Zr2Ti2IrCu (Pmm2)

This crystal was built from Ti4IrCu (P4/mmm) by making a 2 + 2 superlattice of Ti and Zr (100) planes.

Method
The geometry is from r2SCAN (our DFT code, 500 eV cutoff) under symmetry constraints. Single-point runs followed with the hybrid HSE06 (our DFT code). Values from PBEsol (our DFT code) and the machine-learned potential MACE-MPA-0 follow a separate relaxation.

Computing times, on virtual CPUs of a shared AMD EPYC server
Method | k-points | One run
r2SCAN (our DFT code) | 10×5×3 | 2.1 min on 1 CPU
r2SCAN (VASP) | 10×5×3 | not given
PBEsol (our DFT code) | 10×5×3 | 83 s on 1 CPU
r2SCAN+SOC (our DFT code) | 10×5×3 | 3.8 min on 2 CPUs
TM (VASP) | 10×5×3 | not given
HSE06 (our DFT code) | 10×5×3 | 2.4 min on 8 CPUs
HISS (our DFT code) | 10×5×3 | 3.2 min on 8 CPUs
MACE-MPA-0 | n/a | under 1 s on 1 CPU
One run is the wall time to compute the 12-atom cell from scratch, at fixed geometry with those k-points, plus any analysis of its bands, orbitals and charges, which differs between methods.

HSE06 tends to make a metal's bands too wide and its moments too large, so a GGA is often nearer to measurement. The density of states is a broadened average over interpolated bands, and can be 20% or more from the value at the Fermi level itself.

Structure
The crystal is orthorhombic, Pmm2 (No. 25), with a = 3.111 Å, b = 10.382 Å, c = 6.454 Å. Its sites are Zr 2g (0, 0.3468, 0.993), 2h (1/2, 0.1544, 0.253); Ti 2g (0, 0.3356, 0.507), 2h (1/2, 0.1557, 0.748); Cu 1d (1/2, 1/2, 0.294), 1d (1/2, 1/2, 0.704); Ir 1a (0, 0, 0.979), 1a (0, 0, 0.521).

Stability
At 0 K, MACE-MPA-0 finds no imaginary vibration in a supercell of 24 atoms.

Properties
Property | r2SCAN | HSE06 | PBEsol | MACE-MPA-0
Formation energy (eV/atom) | −0.372 | n/a | −0.342 | −0.338
Volume per atom (Å³) | 17.37 | n/a | 16.90 | 17.57
Bulk modulus (GPa) | n/a | n/a | n/a | 128
Density of states within 0.4 eV of E_F (states/eV per atom) | 0.75 | 0.52 | 0.84 | n/a

It has no band gap in r2SCAN, and the states at the Fermi level are mainly Ti d and Zr d. It has none in HSE06 or HISS either.